Trigonal La2InGaO6 from first principles

This crystal was modelled from ScInO3 (R-3; itself made from In2O3 by substitution) by replacing 50% of the In by Ga in an ordered pattern, then replacing Sc by La.

Method
Structure relaxed by PBEsol in our DFT code. Also run on that structure: the hybrid HSE06 (VASP). Relaxed separately: the machine-learned potential MACE-MPA-0.

Computing times, on virtual CPUs of a shared Intel Xeon (Granite Rapids) server
Method | k-points | One run
PBEsol (our DFT code) | 6×6×6 | 71 s on 1 CPU
SCAN (GPAW) | 6×6×6 | not given
HSE06 (VASP) | 3×3×3 | not given
MACE-MPA-0 | n/a | under 1 s on 1 CPU
One run is the wall time to compute the 10-atom cell from scratch, at fixed geometry with those k-points, plus any analysis of its bands, orbitals and charges, which differs between methods.

Structure
The crystal is trigonal (R3). Its primitive cell in fractional coordinates:
a, b, c = 5.999, 5.999, 5.999 Å; α, β, γ = 56.15°, 56.15°, 56.15°
O 0.0345 0.7191 0.4738
O 0.7191 0.4738 0.0345
O 0.4738 0.0345 0.7191
O 0.9216 0.3155 0.5253
O 0.5253 0.9216 0.3155
O 0.3155 0.5253 0.9216
La 0.8745 0.8745 0.8745
La 0.1321 0.1321 0.1321
Ga 0.6534 0.6534 0.6534
In 0.3501 0.3501 0.3501

Properties
Property | Method and value
Band gap (eV) | PBEsol gives 3.19, HSE06 gives 4.83
Formation energy (eV/atom) | PBEsol gives −2.513, MACE-MPA-0 gives −2.624
Volume per atom (Å³) | PBEsol gives 13.90, MACE-MPA-0 gives 14.52
Bulk modulus (GPa) | PBEsol gives 136, MACE-MPA-0 gives 124
Shear modulus (GPa) | PBEsol gives 35, MACE-MPA-0 gives 36
Highest TO phonon at Γ (cm⁻¹) | PBEsol gives 583, MACE-MPA-0 gives 555

In PBEsol the gap is indirect; the valence edge is mainly O p.

Stability
At 0 K, PBEsol finds no imaginary vibration at the zone centre, though MACE-MPA-0 finds it unstable, with imaginary vibration in a supercell of 80 atoms (down to 26i cm⁻¹).